BaSr2Zn (I4/mmm)

This crystal was built from Sr3Zn (P4/mmm) by replacing 33.3% of the Sr by Ba in an ordered pattern.

Method
Structure relaxed by r2SCAN in a DFT program. Relaxed separately: the hybrid HSE06, PBEsol and the machine-learned potential PET-MAD-S 1.6.

Computing times, on virtual CPUs of a shared AMD EPYC server
Method | k-points | One run
r2SCAN | 7×7×7 | 94 s on 1 CPU
PBEsol | 7×7×7 | 57 s on 1 CPU
r2SCAN+SOC | 7×7×7 | 76 s on 2 CPUs
HSE06 | 6×6×6 | 42 s on 8 CPUs
PET-MAD-S 1.6 | n/a | under 1 s on 1 CPU
One run is the wall time to compute the 8-atom cell from scratch, at fixed geometry with those k-points, plus any analysis of its bands, orbitals and charges, which differs between methods.

HSE06 tends to make a metal's bands too wide and its moments too large, so a GGA is often nearer to measurement. The density of states is a broadened average over interpolated bands, and can be 20% or more from the value at the Fermi level itself.

Properties
Property | r2SCAN | HSE06 | PBEsol | PET-MAD-S 1.6
Formation energy (eV/atom) | −0.095 | −0.082 | −0.081 | −0.085
Volume per atom (Å³) | 44.24 | 45.35 | 41.16 | 43.82
Bulk modulus (GPa) | n/a | 14 | 16 | 14
Density of states within 0.4 eV of E_F (states/eV per atom) | 0.97 | 0.88 | 1.01 | n/a
Shear modulus (GPa) | n/a | 10 | 12 | 10
Debye temperature from elasticity (K) | n/a | 160 | 166 | 153

It has no band gap in r2SCAN. It has none in HSE06 either.

Stability
At 0 K, r2SCAN finds no imaginary vibration at the zone centre. Its r2SCAN energy of mixing from Sr3Zn and Ba3Zn in the P4/mmm structure is −9 meV/atom.

Structure
The crystal is tetragonal (I4/mmm). Its primitive cell in POSCAR format:
BaSr2Zn
1.0
-4.0853 4.0853 0
-4.0853 -4.0853 0
4.0853 0 10.6033
Zn Sr Ba
2 4 2
Direct
0.25 0.25 0.5
0.75 0.75 0.5
0 0 0
0.5 0.5 0
0.6632 0.1632 0.3265
0.3368 0.8368 0.6735
0.1584 0.6584 0.3168
0.8416 0.3416 0.6832